Relaxed structures: SiC

The crystal structure of SiC was changed from P3m1 to rocksalt, P63mc or zinc blende. The composition was held, and the atoms and the lattice relaxed within each structure's symmetry.

SiC (Fm-3m), relaxed in rVV10:
{"group": "Fm-3m", "cell": {"a": 4.076}, "sites": [["C", "4b", 0, 0, 0.5], ["Si", "4a", 0, 0, 0]]}

SiC (P63mc), relaxed in rVV10:
{"group": "P6_3mc", "cell": {"a": 3.105, "c": 15.24}, "sites": [["C", "2a", 0, 0, 0.3744], ["C", "2b", "1/3", "2/3", 0.0416], ["C", "2b", "1/3", "2/3", 0.708], ["Si", "2a", 0, 0, 0.4997], ["Si", "2b", "1/3", "2/3", 0.1665], ["Si", "2b", "1/3", "2/3", 0.8329]]}

SiC (F-43m), relaxed in rVV10:
{"group": "F-43m", "cell": {"a": 4.394}, "sites": [["C", "4a", 0, 0, 0], ["Si", "4c", 0.25, 0.25, 0.25]]}
